Relaxed structures: Y6PdIn2

In Y6PdIn2, one Y atom in 18 (14-fold site) was replaced by Zr or Lu. All runs used one cell of 27 atoms, in which the atoms and the lattice relaxed.

Y6PdIn2 (P-62m), relaxed in r2SCAN+SOC:
{"group": "P-62m", "cell": {"a": 8.741, "c": 3.845}, "sites": [["In", "2d", "1/3", "2/3", 0.5], ["Pd", "1a", 0, 0, 0], ["Y", "3f", 0, 0.3973, 0], ["Y", "3g", 0, 0.7528, 0.5]]}

Y6PdIn2 (P-62m), relaxed in HSE06:
{"group": "P-62m", "cell": {"a": 8.812, "c": 3.81}, "sites": [["In", "2d", "1/3", "2/3", 0.5], ["Pd", "1a", 0, 0, 0], ["Y", "3f", 0, 0.605, 0], ["Y", "3g", 0, 0.2471, 0.5]]}

Zr substituting for Y (14-fold site) in Y6PdIn2 (P-62m), 1 in 18, relaxed in r2SCAN:
{"group": "Amm2", "cell": {"a": 11.445, "b": 15.076, "c": 8.743}, "sites": [["In", "4e", 0.5, 0.1669, 0.5008], ["In", "8f", 0.1678, 0.1686, 0.4977], ["Pd", "2a", 0, 0, 0.9986], ["Pd", "4c", 0.3371, 0, 0.989], ["Y", "2a", 0, 0, 0.397], ["Y", "4c", 0.1701, 0, 0.7519], ["Y", "4c", 0.3366, 0, 0.4121], ["Y", "4d", 0, 0.1981, 0.7997], ["Y", "4e", 0.5, 0.1221, 0.1245], ["Y", "8f", 0.1683, 0.1232, 0.1235], ["Y", "8f", 0.3379, 0.1952, 0.8001], ["Zr", "2b", 0.5, 0, 0.7629]]}

Zr substituting for Y (14-fold site) in Y6PdIn2 (P-62m), 1 in 18, relaxed in PBEsol:
{"group": "Amm2", "cell": {"a": 11.05, "b": 14.954, "c": 8.672}, "sites": [["In", "4d", 0, 0.1661, 0.5027], ["In", "8f", 0.333, 0.1684, 0.4986], ["Pd", "2b", 0.5, 0, 0.9961], ["Pd", "4c", 0.1597, 0, 0.9901], ["Y", "2b", 0.5, 0, 0.3962], ["Y", "4c", 0.1642, 0, 0.4075], ["Y", "4c", 0.3276, 0, 0.749], ["Y", "4d", 0, 0.1243, 0.1273], ["Y", "4e", 0.5, 0.1969, 0.8012], ["Y", "8f", 0.1628, 0.195, 0.8022], ["Y", "8f", 0.331, 0.1234, 0.1245], ["Zr", "2a", 0, 0, 0.7508]]}

Zr substituting for Y (14-fold site) in Y6PdIn2 (P-62m), 1 in 18, relaxed in r2SCAN+SOC:
{"group": "Amm2", "cell": {"a": 11.481, "b": 15.049, "c": 8.727}, "sites": [["In", "4d", 0, 0.1669, 0.5007], ["In", "8f", 0.3321, 0.1686, 0.4979], ["Pd", "2b", 0.5, 0, 0.999], ["Pd", "4c", 0.1634, 0, 0.9882], ["Y", "2b", 0.5, 0, 0.3971], ["Y", "4c", 0.1629, 0, 0.4116], ["Y", "4c", 0.3301, 0, 0.7511], ["Y", "4d", 0, 0.1219, 0.1233], ["Y", "4e", 0.5, 0.1977, 0.8004], ["Y", "8f", 0.1619, 0.1953, 0.8002], ["Y", "8f", 0.3315, 0.1234, 0.1244], ["Zr", "2a", 0, 0, 0.7629]]}

Zr substituting for Y (14-fold site) in Y6PdIn2 (P-62m), 1 in 18, relaxed in HSE06:
{"group": "Amm2", "cell": {"a": 11.394, "b": 15.179, "c": 8.783}, "sites": [["In", "4e", 0.5, 0.167, 0.4988], ["In", "8f", 0.1667, 0.1691, 0.4959], ["Pd", "2a", 0, 0, 0.0011], ["Pd", "4c", 0.335, 0, 0.9932], ["Y", "2a", 0, 0, 0.3943], ["Y", "4c", 0.1701, 0, 0.7528], ["Y", "4c", 0.3358, 0, 0.4105], ["Y", "4d", 0, 0.196, 0.7998], ["Y", "4e", 0.5, 0.122, 0.1245], ["Y", "8f", 0.1675, 0.1243, 0.1234], ["Y", "8f", 0.3384, 0.1935, 0.7992], ["Zr", "2b", 0.5, 0, 0.771]]}

Lu substituting for Y (14-fold site) in Y6PdIn2 (P-62m), 1 in 18, relaxed in r2SCAN:
{"group": "Amm2", "cell": {"a": 11.498, "b": 15.092, "c": 8.764}, "sites": [["In", "4d", 0, 0.167, 0.502], ["In", "8f", 0.3329, 0.1673, 0.5001], ["Lu", "2a", 0, 0, 0.755], ["Pd", "2b", 0.5, 0, 0.9978], ["Pd", "4c", 0.1649, 0, 0.9909], ["Y", "2b", 0.5, 0, 0.3982], ["Y", "4c", 0.1654, 0, 0.4024], ["Y", "4c", 0.3336, 0, 0.7512], ["Y", "4d", 0, 0.1224, 0.1247], ["Y", "4e", 0.5, 0.199, 0.8012], ["Y", "8f", 0.1661, 0.1975, 0.8024], ["Y", "8f", 0.3327, 0.1226, 0.1236]]}

Lu substituting for Y (14-fold site) in Y6PdIn2 (P-62m), 1 in 18, relaxed in PBEsol:
{"group": "Amm2", "cell": {"a": 11.096, "b": 14.997, "c": 8.695}, "sites": [["In", "4d", 0, 0.1667, 0.5016], ["In", "8f", 0.3328, 0.1672, 0.5001], ["Lu", "2a", 0, 0, 0.7525], ["Pd", "2b", 0.5, 0, 0.9979], ["Pd", "4c", 0.1651, 0, 0.9938], ["Y", "2b", 0.5, 0, 0.3973], ["Y", "4c", 0.1657, 0, 0.3998], ["Y", "4c", 0.3334, 0, 0.749], ["Y", "4d", 0, 0.1238, 0.1256], ["Y", "4e", 0.5, 0.1984, 0.8016], ["Y", "8f", 0.1662, 0.1972, 0.8026], ["Y", "8f", 0.3329, 0.1238, 0.1247]]}

Lu substituting for Y (14-fold site) in Y6PdIn2 (P-62m), 1 in 18, relaxed in r2SCAN+SOC:
{"group": "Amm2", "cell": {"a": 11.55, "b": 15.051, "c": 8.74}, "sites": [["In", "4d", 0, 0.167, 0.5018], ["In", "8f", 0.3326, 0.1674, 0.5001], ["Lu", "2a", 0, 0, 0.7543], ["Pd", "2b", 0.5, 0, 0.9982], ["Pd", "4c", 0.1651, 0, 0.9904], ["Y", "2b", 0.5, 0, 0.3979], ["Y", "4c", 0.1652, 0, 0.4021], ["Y", "4c", 0.3338, 0, 0.7504], ["Y", "4d", 0, 0.1225, 0.1247], ["Y", "4e", 0.5, 0.1987, 0.8016], ["Y", "8f", 0.1659, 0.1972, 0.8026], ["Y", "8f", 0.3327, 0.123, 0.1242]]}

Lu substituting for Y (14-fold site) in Y6PdIn2 (P-62m), 1 in 18, relaxed in HSE06:
{"group": "Amm2", "cell": {"a": 11.44, "b": 15.205, "c": 8.809}, "sites": [["In", "4d", 0, 0.1669, 0.5009], ["In", "8f", 0.3332, 0.1672, 0.4996], ["Lu", "2a", 0, 0, 0.7551], ["Pd", "2b", 0.5, 0, 0.9995], ["Pd", "4c", 0.1652, 0, 0.9949], ["Y", "2b", 0.5, 0, 0.3957], ["Y", "4c", 0.1659, 0, 0.3978], ["Y", "4c", 0.3335, 0, 0.7521], ["Y", "4d", 0, 0.1233, 0.1247], ["Y", "4e", 0.5, 0.1974, 0.8022], ["Y", "8f", 0.1665, 0.1965, 0.8031], ["Y", "8f", 0.333, 0.1234, 0.1235]]}
